Relaxed structures: LiCaMg2

Biaxial strain was applied to LiCaMg2 in the (001) plane. Positive strain is tensile. Indices refer to the conventional cell of the ordered crystal (P4/mmm). The atoms and the rest of the lattice relaxed, so that the only stress is the imposed one.

LiCaMg2 (P4/mmm), relaxed in PBE+D3(BJ) (Quantum ESPRESSO):
{"group": "P4/mmm", "cell": {"a": 3.536, "c": 7.784}, "sites": [["Ca", "1a", 0, 0, 0], ["Li", "1b", 0, 0, 0.5], ["Mg", "2h", 0.5, 0.5, 0.2981]]}

LiCaMg2 (P4/mmm), relaxed in SCAN (VASP):
{"group": "P4/mmm", "cell": {"a": 3.605, "c": 7.912}, "sites": [["Ca", "1a", 0, 0, 0], ["Li", "1b", 0, 0, 0.5], ["Mg", "2h", 0.5, 0.5, 0.2974]]}

LiCaMg2 (P4/mmm), +1.2% biaxial strain in the (001) plane, relaxed in PBE (VASP):
{"group": "P4/mmm", "cell": {"a": 3.658, "c": 7.846}, "sites": [["Ca", "1a", 0, 0, 0], ["Li", "1b", 0, 0, 0.5], ["Mg", "2h", 0.5, 0.5, 0.2958]]}

LiCaMg2 (P4/mmm), +1.2% biaxial strain in the (001) plane, relaxed in PBE+D3(BJ) (Quantum ESPRESSO):
{"group": "P4/mmm", "cell": {"a": 3.579, "c": 7.722}, "sites": [["Ca", "1a", 0, 0, 0], ["Li", "1b", 0, 0, 0.5], ["Mg", "2h", 0.5, 0.5, 0.2968]]}

LiCaMg2 (P4/mmm), +1.2% biaxial strain in the (001) plane, relaxed in SCAN (VASP):
{"group": "P4/mmm", "cell": {"a": 3.649, "c": 7.844}, "sites": [["Ca", "1a", 0, 0, 0], ["Li", "1b", 0, 0, 0.5], ["Mg", "2h", 0.5, 0.5, 0.2962]]}

LiCaMg2 (P4/mmm), +1.2% biaxial strain in the (001) plane, relaxed in PBEsol (SIESTA):
{"group": "P4/mmm", "cell": {"a": 3.631, "c": 7.755}, "sites": [["Ca", "1a", 0, 0, 0], ["Li", "1b", 0, 0, 0.5], ["Mg", "2h", 0.5, 0.5, 0.2934]]}

LiCaMg2 (P4/mmm), +2.4% biaxial strain in the (001) plane, relaxed in PBE (VASP):
{"group": "P4/mmm", "cell": {"a": 3.702, "c": 7.778}, "sites": [["Ca", "1a", 0, 0, 0], ["Li", "1b", 0, 0, 0.5], ["Mg", "2h", 0.5, 0.5, 0.2944]]}

LiCaMg2 (P4/mmm), +2.4% biaxial strain in the (001) plane, relaxed in PBE+D3(BJ) (Quantum ESPRESSO):
{"group": "P4/mmm", "cell": {"a": 3.621, "c": 7.656}, "sites": [["Ca", "1a", 0, 0, 0], ["Li", "1b", 0, 0, 0.5], ["Mg", "2h", 0.5, 0.5, 0.2954]]}

LiCaMg2 (P4/mmm), +2.4% biaxial strain in the (001) plane, relaxed in SCAN (VASP):
{"group": "P4/mmm", "cell": {"a": 3.692, "c": 7.801}, "sites": [["Ca", "1a", 0, 0, 0], ["Li", "1b", 0, 0, 0.5], ["Mg", "2h", 0.5, 0.5, 0.2949]]}

LiCaMg2 (P4/mmm), +2.4% biaxial strain in the (001) plane, relaxed in PBEsol (SIESTA):
{"group": "P4/mmm", "cell": {"a": 3.674, "c": 7.671}, "sites": [["Ca", "1a", 0, 0, 0], ["Li", "1b", 0, 0, 0.5], ["Mg", "2h", 0.5, 0.5, 0.2921]]}

LiCaMg2 (P4/mmm), +3.6% biaxial strain in the (001) plane, relaxed in PBE (VASP):
{"group": "P4/mmm", "cell": {"a": 3.745, "c": 7.685}, "sites": [["Ca", "1a", 0, 0, 0], ["Li", "1b", 0, 0, 0.5], ["Mg", "2h", 0.5, 0.5, 0.2926]]}

LiCaMg2 (P4/mmm), +3.6% biaxial strain in the (001) plane, relaxed in PBE+D3(BJ) (Quantum ESPRESSO):
{"group": "P4/mmm", "cell": {"a": 3.663, "c": 7.574}, "sites": [["Ca", "1a", 0, 0, 0], ["Li", "1b", 0, 0, 0.5], ["Mg", "2h", 0.5, 0.5, 0.2937]]}

LiCaMg2 (P4/mmm), +3.6% biaxial strain in the (001) plane, relaxed in SCAN (VASP):
{"group": "P4/mmm", "cell": {"a": 3.735, "c": 7.706}, "sites": [["Ca", "1a", 0, 0, 0], ["Li", "1b", 0, 0, 0.5], ["Mg", "2h", 0.5, 0.5, 0.293]]}

LiCaMg2 (P4/mmm), +3.6% biaxial strain in the (001) plane, relaxed in PBEsol (SIESTA):
{"group": "P4/mmm", "cell": {"a": 3.717, "c": 7.581}, "sites": [["Ca", "1a", 0, 0, 0], ["Li", "1b", 0, 0, 0.5], ["Mg", "2h", 0.5, 0.5, 0.2905]]}

LiCaMg2 (P4/mmm), +3.6% biaxial strain in the (001) plane, other dimensions held, relaxed in PBE (VASP):
{"group": "P4/mmm", "cell": {"a": 3.745, "c": 7.907}, "sites": [["Ca", "1a", 0, 0, 0], ["Li", "1b", 0, 0, 0.5], ["Mg", "2h", 0.5, 0.5, 0.2944]]}

LiCaMg2 (P4/mmm), +3.6% biaxial strain in the (001) plane, other dimensions held, relaxed in PBE+D3(BJ) (Quantum ESPRESSO):
{"group": "P4/mmm", "cell": {"a": 3.663, "c": 7.781}, "sites": [["Ca", "1a", 0, 0, 0], ["Li", "1b", 0, 0, 0.5], ["Mg", "2h", 0.5, 0.5, 0.2955]]}

LiCaMg2 (P4/mmm), +3.6% biaxial strain in the (001) plane, other dimensions held, relaxed in SCAN (VASP):
{"group": "P4/mmm", "cell": {"a": 3.735, "c": 7.911}, "sites": [["Ca", "1a", 0, 0, 0], ["Li", "1b", 0, 0, 0.5], ["Mg", "2h", 0.5, 0.5, 0.2951]]}

LiCaMg2 (P4/mmm), +3.6% biaxial strain in the (001) plane, other dimensions held, relaxed in PBEsol (SIESTA):
{"group": "P4/mmm", "cell": {"a": 3.717, "c": 7.831}, "sites": [["Ca", "1a", 0, 0, 0], ["Li", "1b", 0, 0, 0.5], ["Mg", "2h", 0.5, 0.5, 0.2924]]}
